Crystal record: SmV2Fe10 (Immm)

The starting structure is Materials Project mp-1219210.

VASP relaxed the atoms and the lattice in PBE, with PBE PAW potentials (V_pv, Fe_pv, Sm_3), a 520 eV cutoff, Gaussian smearing of 0.1 eV and 6×6×6 k-points along the computed cell's own vectors. The spins are collinear and spin–orbit coupling is left out, so no moment has an orbital part. An atom's moment is the part within a sphere round it, so the atoms' moments needn't add up to the cell's. In a test, such moments on V to Ni lay typically 0.2 to 0.4 μB from measured ordered moments. In a test, a search of spin orders like the one below ended with antiparallel spins for three in four known antiferromagnets, and with parallel ones for seven in eight ferromagnets.

Computing times, on virtual CPUs of a shared Intel Xeon server
Method | k-points | Work | Runs | Total CPU time
PBE (VASP) | 6×6×6 | 1 cell of 13 atoms, relaxed | 6 | 55 h
A total includes any relaxation, mostly from another method's geometry, and further runs for band edges, spin states, other properties or references, whose cells and meshes can differ.

The 4f electrons of Sm are frozen in the core, as in Sm³⁺, so no computed moment includes theirs. By Hund's rules the free ion has 0.71 μB, from spin and orbit together, and a crystal's field can lower that. The PBE formation energy is against the pure elements, each relaxed by the same method, and has no fitted corrections. In a test on known compounds, such values lay typically 0.05 eV per atom from measured enthalpies, and over 0.18 in one case of ten. It doesn't show whether the crystal is stable against other compounds.

The crystal is orthorhombic, Immm (No. 71), with a = 4.676 Å, b = 8.477 Å, c = 8.549 Å. These and the sites are of the conventional cell, and the computed one has 13 atoms.

Element | Site | Position | Spin moment in PBE, without the 4f electrons of Sm (μB)
V | 4i | 0, 0, 0.3596 | −1.05
Fe | 4h | 1/2, 0.2289, 0 | 2.08
Fe | 4j | 1/2, 0, 0.2314 | 2.02
Fe | 8k | 1/4, 1/4, 1/4 | 1.72
Fe | 4g | 0, 0.3599, 0 | 2.39
Sm | 2a | 0, 0, 0 | −0.23

Property | Method and value
Net spin moment of the 13-atom cell, without the 4f electrons of Sm | PBE gives 16.71 μB
Formation energy | PBE gives −0.050 eV/atom
Volume | PBE gives 13.03 Å³ per atom

In PBE the state given has antiparallel spins that don't cancel, and no gap or one of under 0.1 eV. Its spins started with sizes of 2.5 μB on V and 3 μB on Fe. The crystal was first relaxed from a start with parallel spins, and two other patterns of signs were then tried at that geometry. The first state is the one given. The nearest other had antiparallel spins that cancel, and lay 98 meV per atom of Fe or V above it. An order that wasn't tried may lie lower. The relaxation kept the symmetry of the atoms and their starting spins. Any distortions of under 0.02 Å were then averaged out.